Crystal record: AgFeBr2I2 (C2)

AgFeBr2I2 was built from CuFeBr2I2 (C2) by replacing Cu by Ag.

How was it computed?
The DFT code relaxed the cell in HSE06, with the DFT code's soft PAW datasets, plane waves to 420 eV, Gaussian smearing of 0.02 eV. A copy was also relaxed with r2SCAN and the machine-learned potential MACE-MPA-0.

Computing times, on virtual CPUs of a shared AMD EPYC server
Method | k-points | One run
HSE06 | 5×5×3 | 85 s on 16 CPUs
r2SCAN | 5×5×3 | 3.9 min on 2 CPUs
r2SCAN+rVV10 | 5×5×3 | 2.2 min on 12 CPUs
HISS | 3×3×2 | 2.7 min on 4 CPUs
MACE-MPA-0 | n/a | under 1 s on 1 CPU
One run is the wall time to compute the 12-atom cell from scratch, at fixed geometry with those k-points, plus any analysis of its bands, orbitals and charges, which differs between methods. Semilocal runs correct the energies, forces and stresses of HISS for a coarse k-mesh, and a single run's time leaves them out.

Spin-orbit coupling is left out of the properties listed below, though the crystal holds I. The formation energy's elemental references include the Br2 molecule and the I2 molecule. Bulk AgFeBr2I2 was computed with one antiparallel order, which can lower its symmetry. At its relaxed geometry under PBEsol, the parallel order ends about 35 meV per magnetic atom higher, and no other order was tried.

What does the calculation predict?
Property | Method and value
Band gap (eV) | HSE06 gives 2.37, r2SCAN gives 1.22
Formation energy (eV/atom) | HSE06 gives −0.666, r2SCAN gives −0.638, MACE-MPA-0 gives −0.516
Volume per atom (Å³) | HSE06 gives 40.43, r2SCAN gives 36.76, MACE-MPA-0 gives 39.31
Bulk modulus (GPa) | MACE-MPA-0 gives 6
Harmonic-mean electron mass (m_e) | r2SCAN gives 4.229
Harmonic-mean hole mass (m_e) | HSE06 gives 1.50

PBEsol in a DFT program disagrees on the harmonic-mean hole mass, giving 0.94 m_e. PBEsol+DMFT in the program w2dynamics has no result, as it moved more charge than its fixed density allows.

What is known of its stability?
At 0 K, MACE-MPA-0 finds no imaginary vibration in a supercell of 48 atoms.

Where are the atoms?
Monoclinic, C2 (No. 5), with a = 9.052 Å, b = 11.450 Å, c = 6.392 Å, β = 132.9°
Fe 2b (0, 0.7592, 1/2)
Ag 2a (0, 0.0132, 0)
Br 4c (0.292, 0.3723, 0.081)
I 4c (0.279, 0.1310, 0.524)